Relaxed structures: IrPdCuGa

Biaxial strain was applied to IrPdCuGa in the (001) plane. Positive strain is tensile. The atoms and the rest of the lattice relaxed, so that the only stress is the imposed one.

IrPdCuGa (F-43m), relaxed in SOGGA (VASP):
{"group": "F-43m", "cell": {"a": 5.953}, "sites": [["Cu", "4d", 0.25, 0.25, 0.75], ["Ga", "4c", 0.25, 0.25, 0.25], ["Ir", "4a", 0, 0, 0], ["Pd", "4b", 0, 0, 0.5]]}

IrPdCuGa (F-43m), relaxed in rSCAN (GPAW):
{"group": "F-43m", "cell": {"a": 5.997}, "sites": [["Cu", "4d", 0.25, 0.25, 0.75], ["Ga", "4c", 0.25, 0.25, 0.25], ["Ir", "4a", 0, 0, 0], ["Pd", "4b", 0, 0, 0.5]]}

IrPdCuGa (F-43m), relaxed in rev-vdW-DF2 (CP2K):
{"group": "F-43m", "cell": {"a": 6.042}, "sites": [["Cu", "4d", 0.25, 0.25, 0.75], ["Ga", "4c", 0.25, 0.25, 0.25], ["Ir", "4a", 0, 0, 0], ["Pd", "4b", 0, 0, 0.5]]}

IrPdCuGa (F-43m), -2% biaxial strain in the (001) plane, relaxed in r2SCAN (our DFT code):
{"group": "I-4m2", "cell": {"a": 4.154, "c": 6.182}, "sites": [["Cu", "2d", 0, 0.5, 0.75], ["Ga", "2c", 0, 0.5, 0.25], ["Ir", "2a", 0, 0, 0], ["Pd", "2b", 0, 0, 0.5]]}

IrPdCuGa (F-43m), -2% biaxial strain in the (001) plane, relaxed in PBEsol (our DFT code):
{"group": "I-4m2", "cell": {"a": 4.138, "c": 6.168}, "sites": [["Cu", "2d", 0, 0.5, 0.75], ["Ga", "2c", 0, 0.5, 0.25], ["Ir", "2a", 0, 0, 0], ["Pd", "2b", 0, 0, 0.5]]}

IrPdCuGa (F-43m), -2% biaxial strain in the (001) plane, relaxed in SOGGA (VASP):
{"group": "I-4m2", "cell": {"a": 4.125, "c": 6.148}, "sites": [["Cu", "2d", 0, 0.5, 0.75], ["Ga", "2c", 0, 0.5, 0.25], ["Ir", "2a", 0, 0, 0], ["Pd", "2b", 0, 0, 0.5]]}

IrPdCuGa (F-43m), -2% biaxial strain in the (001) plane, relaxed in rSCAN (GPAW):
{"group": "I-4m2", "cell": {"a": 4.155, "c": 6.186}, "sites": [["Cu", "2d", 0, 0.5, 0.75], ["Ga", "2c", 0, 0.5, 0.25], ["Ir", "2a", 0, 0, 0], ["Pd", "2b", 0, 0, 0.5]]}

IrPdCuGa (F-43m), -2% biaxial strain in the (001) plane, relaxed in HSE06 (our DFT code):
{"group": "I-4m2", "cell": {"a": 4.157, "c": 6.172}, "sites": [["Cu", "2d", 0, 0.5, 0.75], ["Ga", "2c", 0, 0.5, 0.25], ["Ir", "2a", 0, 0, 0], ["Pd", "2b", 0, 0, 0.5]]}

IrPdCuGa (F-43m), -2% biaxial strain in the (001) plane, relaxed in HSEsol+SOC (our DFT code):
{"group": "I-4m2", "cell": {"a": 4.121, "c": 6.126}, "sites": [["Cu", "2d", 0, 0.5, 0.75], ["Ga", "2c", 0, 0.5, 0.25], ["Ir", "2a", 0, 0, 0], ["Pd", "2b", 0, 0, 0.5]]}

IrPdCuGa (F-43m), -2% biaxial strain in the (001) plane, relaxed in rev-vdW-DF2 (CP2K):
{"group": "I-4m2", "cell": {"a": 4.187, "c": 6.244}, "sites": [["Cu", "2d", 0, 0.5, 0.75], ["Ga", "2c", 0, 0.5, 0.25], ["Ir", "2a", 0, 0, 0], ["Pd", "2b", 0, 0, 0.5]]}

IrPdCuGa (F-43m), -1% biaxial strain in the (001) plane, relaxed in r2SCAN (our DFT code):
{"group": "I-4m2", "cell": {"a": 4.196, "c": 6.084}, "sites": [["Cu", "2d", 0, 0.5, 0.75], ["Ga", "2c", 0, 0.5, 0.25], ["Ir", "2a", 0, 0, 0], ["Pd", "2b", 0, 0, 0.5]]}

IrPdCuGa (F-43m), -1% biaxial strain in the (001) plane, relaxed in PBEsol (our DFT code):
{"group": "I-4m2", "cell": {"a": 4.18, "c": 6.064}, "sites": [["Cu", "2d", 0, 0.5, 0.75], ["Ga", "2c", 0, 0.5, 0.25], ["Ir", "2a", 0, 0, 0], ["Pd", "2b", 0, 0, 0.5]]}

IrPdCuGa (F-43m), -1% biaxial strain in the (001) plane, relaxed in SOGGA (VASP):
{"group": "I-4m2", "cell": {"a": 4.167, "c": 6.046}, "sites": [["Cu", "2d", 0, 0.5, 0.75], ["Ga", "2c", 0, 0.5, 0.25], ["Ir", "2a", 0, 0, 0], ["Pd", "2b", 0, 0, 0.5]]}

IrPdCuGa (F-43m), -1% biaxial strain in the (001) plane, relaxed in rSCAN (GPAW):
{"group": "I-4m2", "cell": {"a": 4.198, "c": 6.086}, "sites": [["Cu", "2d", 0, 0.5, 0.75], ["Ga", "2c", 0, 0.5, 0.25], ["Ir", "2a", 0, 0, 0], ["Pd", "2b", 0, 0, 0.5]]}

IrPdCuGa (F-43m), -1% biaxial strain in the (001) plane, relaxed in HSEsol+SOC (our DFT code):
{"group": "I-4m2", "cell": {"a": 4.163, "c": 6.032}, "sites": [["Cu", "2d", 0, 0.5, 0.75], ["Ga", "2c", 0, 0.5, 0.25], ["Ir", "2a", 0, 0, 0], ["Pd", "2b", 0, 0, 0.5]]}

IrPdCuGa (F-43m), -1% biaxial strain in the (001) plane, relaxed in rev-vdW-DF2 (CP2K):
{"group": "I-4m2", "cell": {"a": 4.229, "c": 6.136}, "sites": [["Cu", "2d", 0, 0.5, 0.75], ["Ga", "2c", 0, 0.5, 0.25], ["Ir", "2a", 0, 0, 0], ["Pd", "2b", 0, 0, 0.5]]}

IrPdCuGa (F-43m), +1% biaxial strain in the (001) plane, relaxed in r2SCAN (our DFT code):
{"group": "I-4m2", "cell": {"a": 4.281, "c": 5.913}, "sites": [["Cu", "2c", 0, 0.5, 0.25], ["Ga", "2d", 0, 0.5, 0.75], ["Ir", "2a", 0, 0, 0], ["Pd", "2b", 0, 0, 0.5]]}

IrPdCuGa (F-43m), +1% biaxial strain in the (001) plane, relaxed in PBEsol (our DFT code):
{"group": "I-4m2", "cell": {"a": 4.264, "c": 5.888}, "sites": [["Cu", "2c", 0, 0.5, 0.25], ["Ga", "2d", 0, 0.5, 0.75], ["Ir", "2a", 0, 0, 0], ["Pd", "2b", 0, 0, 0.5]]}

IrPdCuGa (F-43m), +1% biaxial strain in the (001) plane, relaxed in SOGGA (VASP):
{"group": "I-4m2", "cell": {"a": 4.252, "c": 5.87}, "sites": [["Cu", "2d", 0, 0.5, 0.75], ["Ga", "2c", 0, 0.5, 0.25], ["Ir", "2a", 0, 0, 0], ["Pd", "2b", 0, 0, 0.5]]}

IrPdCuGa (F-43m), +1% biaxial strain in the (001) plane, relaxed in rSCAN (GPAW):
{"group": "I-4m2", "cell": {"a": 4.283, "c": 5.917}, "sites": [["Cu", "2c", 0, 0.5, 0.25], ["Ga", "2d", 0, 0.5, 0.75], ["Ir", "2a", 0, 0, 0], ["Pd", "2b", 0, 0, 0.5]]}

IrPdCuGa (F-43m), +1% biaxial strain in the (001) plane, relaxed in HSE06 (our DFT code):
{"group": "I-4m2", "cell": {"a": 4.284, "c": 5.924}, "sites": [["Cu", "2d", 0, 0.5, 0.75], ["Ga", "2c", 0, 0.5, 0.25], ["Ir", "2a", 0, 0, 0], ["Pd", "2b", 0, 0, 0.5]]}

IrPdCuGa (F-43m), +1% biaxial strain in the (001) plane, relaxed in HSEsol+SOC (our DFT code):
{"group": "I-4m2", "cell": {"a": 4.248, "c": 5.871}, "sites": [["Cu", "2d", 0, 0.5, 0.75], ["Ga", "2c", 0, 0.5, 0.25], ["Ir", "2a", 0, 0, 0], ["Pd", "2b", 0, 0, 0.5]]}

IrPdCuGa (F-43m), +1% biaxial strain in the (001) plane, relaxed in rev-vdW-DF2 (CP2K):
{"group": "I-4m2", "cell": {"a": 4.315, "c": 5.958}, "sites": [["Cu", "2d", 0, 0.5, 0.75], ["Ga", "2c", 0, 0.5, 0.25], ["Ir", "2a", 0, 0, 0], ["Pd", "2b", 0, 0, 0.5]]}

IrPdCuGa (F-43m), +2% biaxial strain in the (001) plane, relaxed in r2SCAN (our DFT code):
{"group": "I-4m2", "cell": {"a": 4.323, "c": 5.843}, "sites": [["Cu", "2d", 0, 0.5, 0.75], ["Ga", "2c", 0, 0.5, 0.25], ["Ir", "2a", 0, 0, 0], ["Pd", "2b", 0, 0, 0.5]]}

IrPdCuGa (F-43m), +2% biaxial strain in the (001) plane, relaxed in PBEsol (our DFT code):
{"group": "I-4m2", "cell": {"a": 4.306, "c": 5.814}, "sites": [["Cu", "2d", 0, 0.5, 0.75], ["Ga", "2c", 0, 0.5, 0.25], ["Ir", "2a", 0, 0, 0], ["Pd", "2b", 0, 0, 0.5]]}

IrPdCuGa (F-43m), +2% biaxial strain in the (001) plane, relaxed in SOGGA (VASP):
{"group": "I-4m2", "cell": {"a": 4.294, "c": 5.797}, "sites": [["Cu", "2d", 0, 0.5, 0.75], ["Ga", "2c", 0, 0.5, 0.25], ["Ir", "2a", 0, 0, 0], ["Pd", "2b", 0, 0, 0.5]]}

IrPdCuGa (F-43m), +2% biaxial strain in the (001) plane, relaxed in rSCAN (GPAW):
{"group": "I-4m2", "cell": {"a": 4.325, "c": 5.845}, "sites": [["Cu", "2d", 0, 0.5, 0.75], ["Ga", "2c", 0, 0.5, 0.25], ["Ir", "2a", 0, 0, 0], ["Pd", "2b", 0, 0, 0.5]]}

IrPdCuGa (F-43m), +2% biaxial strain in the (001) plane, relaxed in HSE06 (our DFT code):
{"group": "I-4m2", "cell": {"a": 4.327, "c": 5.858}, "sites": [["Cu", "2d", 0, 0.5, 0.75], ["Ga", "2c", 0, 0.5, 0.25], ["Ir", "2a", 0, 0, 0], ["Pd", "2b", 0, 0, 0.5]]}

IrPdCuGa (F-43m), +2% biaxial strain in the (001) plane, relaxed in HSEsol+SOC (our DFT code):
{"group": "I-4m2", "cell": {"a": 4.29, "c": 5.803}, "sites": [["Cu", "2c", 0, 0.5, 0.25], ["Ga", "2d", 0, 0.5, 0.75], ["Ir", "2a", 0, 0, 0], ["Pd", "2b", 0, 0, 0.5]]}

IrPdCuGa (F-43m), +2% biaxial strain in the (001) plane, relaxed in rev-vdW-DF2 (CP2K):
{"group": "I-4m2", "cell": {"a": 4.357, "c": 5.883}, "sites": [["Cu", "2c", 0, 0.5, 0.25], ["Ga", "2d", 0, 0.5, 0.75], ["Ir", "2a", 0, 0, 0], ["Pd", "2b", 0, 0, 0.5]]}

IrPdCuGa (F-43m), +2% biaxial strain in the (001) plane, other dimensions held, relaxed in r2SCAN (our DFT code):
{"group": "I-4m2", "cell": {"a": 4.323, "c": 5.994}, "sites": [["Cu", "2d", 0, 0.5, 0.75], ["Ga", "2c", 0, 0.5, 0.25], ["Ir", "2a", 0, 0, 0], ["Pd", "2b", 0, 0, 0.5]]}

IrPdCuGa (F-43m), +2% biaxial strain in the (001) plane, other dimensions held, relaxed in PBEsol (our DFT code):
{"group": "I-4m2", "cell": {"a": 4.306, "c": 5.971}, "sites": [["Cu", "2d", 0, 0.5, 0.75], ["Ga", "2c", 0, 0.5, 0.25], ["Ir", "2a", 0, 0, 0], ["Pd", "2b", 0, 0, 0.5]]}

IrPdCuGa (F-43m), +2% biaxial strain in the (001) plane, other dimensions held, relaxed in SOGGA (VASP):
{"group": "I-4m2", "cell": {"a": 4.294, "c": 5.953}, "sites": [["Cu", "2d", 0, 0.5, 0.75], ["Ga", "2c", 0, 0.5, 0.25], ["Ir", "2a", 0, 0, 0], ["Pd", "2b", 0, 0, 0.5]]}

IrPdCuGa (F-43m), +2% biaxial strain in the (001) plane, other dimensions held, relaxed in rSCAN (GPAW):
{"group": "I-4m2", "cell": {"a": 4.325, "c": 5.997}, "sites": [["Cu", "2d", 0, 0.5, 0.75], ["Ga", "2c", 0, 0.5, 0.25], ["Ir", "2a", 0, 0, 0], ["Pd", "2b", 0, 0, 0.5]]}

IrPdCuGa (F-43m), +2% biaxial strain in the (001) plane, other dimensions held, relaxed in HSE06 (our DFT code):
{"group": "I-4m2", "cell": {"a": 4.327, "c": 5.999}, "sites": [["Cu", "2d", 0, 0.5, 0.75], ["Ga", "2c", 0, 0.5, 0.25], ["Ir", "2a", 0, 0, 0], ["Pd", "2b", 0, 0, 0.5]]}

IrPdCuGa (F-43m), +2% biaxial strain in the (001) plane, other dimensions held, relaxed in HSEsol+SOC (our DFT code):
{"group": "I-4m2", "cell": {"a": 4.29, "c": 5.947}, "sites": [["Cu", "2c", 0, 0.5, 0.25], ["Ga", "2d", 0, 0.5, 0.75], ["Ir", "2a", 0, 0, 0], ["Pd", "2b", 0, 0, 0.5]]}

IrPdCuGa (F-43m), +2% biaxial strain in the (001) plane, other dimensions held, relaxed in rev-vdW-DF2 (CP2K):
{"group": "I-4m2", "cell": {"a": 4.357, "c": 6.042}, "sites": [["Cu", "2c", 0, 0.5, 0.25], ["Ga", "2d", 0, 0.5, 0.75], ["Ir", "2a", 0, 0, 0], ["Pd", "2b", 0, 0, 0.5]]}
